Relaxed structures: Ti3V2C5

One point defect at a time was put into Ti3V2C5: C vacancy (site 2 of 3); V-on-Ti antisite (site 2 of 2); V vacancy. The perfect cell has 30 atoms. Its lattice was held, and the atoms relaxed.

A neutral C vacancy (site 2 of 3) in Ti3V2C5 (C2/m), 30-atom cell, relaxed in r2SCAN:
29
Lattice="-4.7498 0 4.7491 4.7558 0 4.7552 -4.7528 6.3733 -0.003" pbc="T T T"
V -1.485 2.125 0.493
Ti 0.459 0 1.425
C -4.288 4.224 1.388
Ti -2.283 0 2.408
C 2.382 0 2.39
C -2.387 2.118 2.372
Ti -2.339 4.251 2.37
C -0.46 4.252 3.344
C -0.482 0 3.368
Ti -0.449 2.116 3.37
Ti -5.202 4.258 3.367
V 1.505 0 4.141
V -3.32 2.122 4.228
C -3.295 0 4.293
C 1.449 2.102 4.304
C -3.304 4.271 4.301
V -1.566 0 5.195
C 3.309 0 5.201
C -1.43 2.106 5.22
V -1.482 4.248 5.245
C -6.183 4.267 5.217
C -4.285 2.15 6.14
Ti 0.468 2.212 6.182
Ti -4.285 4.162 6.179
Ti -2.336 2.123 7.122
C -2.384 4.255 7.124
C -0.457 2.121 8.096
Ti -0.47 0 8.176
V -3.317 4.251 8.98

A neutral C vacancy (site 2 of 3) in Ti3V2C5 (C2/m), 30-atom cell, relaxed in PBEsol:
29
Lattice="-4.7137 0 4.7142 4.7189 0 4.7194 -4.7163 6.3277 -0.0026" pbc="T T T"
V -1.467 2.107 0.489
Ti 0.455 0 1.415
C -4.255 4.193 1.377
Ti -2.272 0 2.389
C 2.365 0 2.37
C -2.367 2.104 2.356
Ti -2.325 4.221 2.353
C -0.477 0 3.344
Ti -0.447 2.1 3.34
Ti -5.164 4.227 3.337
C -0.459 4.221 3.322
V 1.488 0 4.117
V -3.295 2.107 4.199
C -3.27 0 4.261
C 1.437 2.09 4.271
C -3.279 4.238 4.268
V -1.546 0 5.158
C 3.284 0 5.162
C -1.421 2.092 5.181
C -6.137 4.235 5.178
V -1.465 4.221 5.206
C -4.252 2.134 6.094
Ti 0.464 2.187 6.136
Ti -4.252 4.141 6.134
Ti -2.322 2.106 7.069
C -2.364 4.224 7.072
C -0.456 2.106 8.038
Ti -0.466 0 8.108
V -3.292 4.221 8.916

A neutral V-on-Ti antisite (site 2 of 2) in Ti3V2C5 (C2/m), 30-atom cell, relaxed in r2SCAN:
{"group": "C2/m", "cell": {"a": 9.504, "b": 12.747, "c": 6.717, "beta": 134.96}, "sites": [["C", "2d", 0, 0.5, 0.5], ["C", "4h", 0, 0.1644, 0.5], ["C", "4i", 0.1029, 0, 0.3074], ["C", "4i", 0.2009, 0.5, 0.105], ["C", "8j", 0.1038, 0.3335, 0.3038], ["C", "8j", 0.1958, 0.1665, 0.0987], ["Ti", "4h", 0, 0.3323, 0.5], ["Ti", "4i", 0.1978, 0, 0.098], ["Ti", "8j", 0.1986, 0.3337, 0.098], ["V", "2c", 0, 0, 0.5], ["V", "4i", 0.0995, 0.5, 0.3002], ["V", "8j", 0.1007, 0.1657, 0.3037]]}

A neutral V-on-Ti antisite (site 2 of 2) in Ti3V2C5 (C2/m), 30-atom cell, relaxed in PBEsol:
{"group": "C2/m", "cell": {"a": 9.433, "b": 12.655, "c": 6.667, "beta": 134.97}, "sites": [["C", "2d", 0, 0.5, 0.5], ["C", "4h", 0, 0.1644, 0.5], ["C", "4i", 0.103, 0, 0.8984], ["C", "4i", 0.2007, 0.5, 0.2968], ["C", "8j", 0.1037, 0.3334, 0.9036], ["C", "8j", 0.1956, 0.1666, 0.2927], ["Ti", "4h", 0, 0.3323, 0.5], ["Ti", "4i", 0.1977, 0, 0.2974], ["Ti", "8j", 0.1988, 0.3337, 0.2996], ["V", "2c", 0, 0, 0.5], ["V", "4i", 0.0987, 0.5, 0.8979], ["V", "8j", 0.1004, 0.166, 0.8977]]}

A neutral V vacancy in Ti3V2C5 (C2/m), 30-atom cell, relaxed in r2SCAN:
29
Lattice="-4.7498 0 4.7491 4.7558 0 4.7552 -4.7528 6.3733 -0.003" pbc="T T T"
V -1.434 2.087 0.467
Ti 0.521 0 1.39
C -4.271 4.253 1.375
Ti -2.333 0 2.414
C -2.371 2.114 2.386
Ti -2.38 4.266 2.358
C 2.335 0 2.468
C -0.398 0 3.32
Ti -0.466 2.115 3.346
Ti -5.218 4.258 3.343
C -0.481 4.263 3.35
C -3.33 0 4.265
V 1.346 0 4.303
V -3.286 2.087 4.279
C 1.438 2.111 4.298
C -3.315 4.263 4.295
C 3.329 0 5.223
C -1.464 2.24 5.201
C -6.217 4.133 5.198
V -1.431 4.286 5.219
C -4.268 2.121 6.127
C 0.546 0 6.168
Ti 0.454 2.101 6.169
Ti -4.299 4.272 6.166
Ti -2.376 2.107 7.11
C -2.368 4.26 7.138
Ti -0.51 0 8.036
C -0.478 2.11 8.102
V -3.283 4.286 9.031

A neutral V vacancy in Ti3V2C5 (C2/m), 30-atom cell, relaxed in PBEsol:
29
Lattice="-4.7137 0 4.7142 4.7189 0 4.7194 -4.7163 6.3277 -0.0026" pbc="T T T"
V -1.425 2.074 0.469
Ti 0.509 0 1.378
C -4.242 4.221 1.368
Ti -2.361 4.232 2.342
Ti -2.315 0 2.398
C 2.323 0 2.435
C -2.353 2.102 2.363
C -0.408 0 3.305
Ti -0.459 2.101 3.318
Ti -5.175 4.227 3.315
C -0.475 4.23 3.327
C -3.299 0 4.239
V -3.268 2.087 4.243
V 1.355 0 4.283
C 1.43 2.1 4.265
C -3.286 4.228 4.263
C 3.298 0 5.181
C -1.451 2.206 5.163
C -6.167 4.122 5.16
V -1.422 4.254 5.186
C 0.53 0 6.113
C -4.239 2.106 6.084
Ti 0.45 2.093 6.124
Ti -4.266 4.234 6.122
Ti -2.359 2.095 7.059
C -2.351 4.225 7.08
Ti -0.501 0 7.979
C -0.473 2.098 8.044
V -3.265 4.24 8.959
